Relaxed structures: InGa2PAs2

In InGa2PAs2, every As atom was replaced by Sb or Bi. Each began in the structure of InGa2PAs2, and the atoms and the lattice relaxed within its symmetry.

InGa2PSb2 (P3m1), relaxed in PBEsol (VASP):
{"group": "P3m1", "cell": {"a": 4.256, "c": 10.54}, "sites": [["Ga", "1a", 0, 0, 0.3587], ["Ga", "1c", "2/3", "1/3", 0.6403], ["In", "1b", "1/3", "2/3", 0.006], ["P", "1a", 0, 0, 0.5822], ["Sb", "1b", "1/3", "2/3", 0.2706], ["Sb", "1c", "2/3", "1/3", 0.8922]]}

InGa2PSb2 (P3m1), held on the lattice of InGa2PAs2, relaxed in PBEsol (VASP):
{"group": "P3m1", "cell": {"a": 4.045, "c": 9.979}, "sites": [["Ga", "1a", 0, 0, 0.3605], ["Ga", "1c", "2/3", "1/3", 0.6351], ["In", "1b", "1/3", "2/3", 0.0079], ["P", "1a", 0, 0, 0.587], ["Sb", "1b", "1/3", "2/3", 0.2719], ["Sb", "1c", "2/3", "1/3", 0.8876]]}
